Relaxed structures: InGaSSe

Sheets with different numbers of (0001) layers were taken from layered InGaSSe, stacked as in the bulk. Indices refer to the conventional cell of the ordered crystal (R3m). Each sheet stands free in vacuum, and its atoms and in-plane lattice relaxed.

InGaSSe (R3m), relaxed in PBE+D3(BJ) (GPAW):
{"group": "R3m", "cell": {"a": 3.819, "c": 23.938}, "sites": [["Ga", "3a", 0, 0, 0.1114], ["In", "3a", 0, 0, 0.002], ["S", "3a", 0, 0, 0.6176], ["Se", "3a", 0, 0, 0.8266]]}

A sheet of InGaSSe (R3m), 1 layer, relaxed in PBE+D3(BJ) (GPAW):
4
Lattice="3.8155 0 0 -1.9078 3.3043 0 0 0 18.0069" pbc="T T F"
Se 0 0 6.485
Ga 1.908 1.101 7.664
In 1.908 1.101 10.286
S 0 0 11.507

A sheet of InGaSSe (R3m), 2 layers, relaxed in PBE+D3(BJ) (GPAW):
8
Lattice="3.8179 0 0 -1.909 3.3064 0 0 0 25.9985" pbc="T T F"
Se 0 0 6.471
Ga 1.909 1.102 7.648
In 1.909 1.102 10.269
S 0 0 11.485
Se 1.909 1.102 14.499
Ga 0 2.204 15.671
In 0 2.204 18.292
S 1.909 1.102 19.512

A sheet of InGaSSe (R3m), 3 layers, relaxed in PBE+D3(BJ) (GPAW):
12
Lattice="3.8191 0 0 -1.9095 3.3074 0 0 0 33.9902" pbc="T T F"
Se 0 0 6.467
Ga 1.91 1.102 7.644
In 1.91 1.102 10.265
S 0 0 11.48
Se 1.91 1.102 14.487
Ga 0 2.205 15.657
In 0 2.205 18.276
S 1.91 1.102 19.491
Se 0 2.205 22.495
Ga 0 0 23.666
In 0 0 26.287
S 0 2.205 27.506

A sheet of InGaSSe (R3m), 4 layers, relaxed in PBE+D3(BJ) (GPAW):
16
Lattice="3.8199 0 0 -1.91 3.3081 0 0 0 41.9818" pbc="T T F"
Se 0 0 6.47
Ga 1.91 1.103 7.646
In 1.91 1.103 10.267
S 0 0 11.482
Se 1.91 1.103 14.485
Ga 0 2.205 15.654
In 0 2.205 18.274
S 1.91 1.103 19.488
Se 0 2.205 22.483
Ga 0 0 23.652
In 0 0 26.271
S 0 2.205 27.485
Se 0 0 30.484
Ga 1.91 1.103 31.654
In 1.91 1.103 34.275
S 0 0 35.494
